Relaxed structures: Li4InVO6

Biaxial strain was applied to Li4InVO6 in the (001) plane. Positive strain is tensile. Indices refer to the conventional cell of the ordered crystal (Cm). On the hexagonal axes of the simpler crystal in which Li and In aren't told apart, (001) is of the type {0001}. The atoms and the rest of the lattice relaxed, so that the only stress is the imposed one.

Li4InVO6 (Cm), -1% biaxial strain in the (001) plane, relaxed in PBEsol (Quantum ESPRESSO):
{"group": "Cm", "cell": {"a": 5.537, "b": 9.835, "c": 5.024, "beta": 90.44}, "sites": [["In", "2a", 0.2006, 0, 0.9924], ["Li", "4b", 0.161, 0.3256, 0.0019], ["Li", "4b", 0.3392, 0.1819, 0.5248], ["O", "2a", 0.1231, 0, 0.4152], ["O", "2a", 0.3239, 0.5, 0.8597], ["O", "4b", 0.1782, 0.3577, 0.4026], ["O", "4b", 0.3382, 0.1774, 0.8981], ["V", "2a", 0.3192, 0.5, 0.514]]}

Li4InVO6 (Cm), -0.5% biaxial strain in the (001) plane, relaxed in PBEsol (Quantum ESPRESSO):
{"group": "Cm", "cell": {"a": 5.565, "b": 9.885, "c": 4.995, "beta": 90.44}, "sites": [["In", "2a", 0.2987, 0.5, 0.0094], ["Li", "4b", 0.1599, 0.3174, 0.4766], ["Li", "4b", 0.3396, 0.1747, 0.9987], ["O", "2a", 0.1754, 0, 0.1384], ["O", "2a", 0.3782, 0.5, 0.5844], ["O", "4b", 0.1623, 0.3227, 0.1007], ["O", "4b", 0.3216, 0.1418, 0.5966], ["V", "2a", 0.1808, 0, 0.4861]]}

Li4InVO6 (Cm), +0.5% biaxial strain in the (001) plane, relaxed in PBEsol (Quantum ESPRESSO):
{"group": "Cm", "cell": {"a": 5.621, "b": 9.984, "c": 4.938, "beta": 90.35}, "sites": [["In", "2a", 0.298, 0.5, 0.0135], ["Li", "4b", 0.1576, 0.3158, 0.4797], ["Li", "4b", 0.3411, 0.1752, 0.0001], ["O", "2a", 0.1744, 0, 0.1346], ["O", "2a", 0.3806, 0.5, 0.5838], ["O", "4b", 0.1636, 0.3232, 0.0983], ["O", "4b", 0.3208, 0.141, 0.5947], ["V", "2a", 0.1808, 0, 0.4862]]}

Li4InVO6 (Cm), +1% biaxial strain in the (001) plane, relaxed in PBEsol (Quantum ESPRESSO):
{"group": "Cm", "cell": {"a": 5.649, "b": 10.034, "c": 4.904, "beta": 90.25}, "sites": [["In", "2a", 0.202, 0, 0.9839], ["Li", "4b", 0.158, 0.3245, 0.9989], ["Li", "4b", 0.3437, 0.185, 0.5182], ["O", "2a", 0.1184, 0, 0.417], ["O", "2a", 0.3259, 0.5, 0.868], ["O", "4b", 0.1799, 0.3594, 0.4066], ["O", "4b", 0.3357, 0.1766, 0.903], ["V", "2a", 0.3192, 0.5, 0.5141]]}

Li4InVO6 (Cm), +1% biaxial strain in the (001) plane, other dimensions held, relaxed in PBEsol (Quantum ESPRESSO):
{"group": "Cm", "cell": {"a": 5.649, "b": 10.034, "c": 4.968, "beta": 90.39}, "sites": [["In", "2a", 0.2989, 0.5, 0.0132], ["Li", "4b", 0.1563, 0.3155, 0.4778], ["Li", "4b", 0.3417, 0.1756, 0.0001], ["O", "2a", 0.1729, 0, 0.1371], ["O", "2a", 0.3824, 0.5, 0.5861], ["O", "4b", 0.1645, 0.3239, 0.0981], ["O", "4b", 0.3202, 0.1405, 0.5943], ["V", "2a", 0.1804, 0, 0.4868]]}
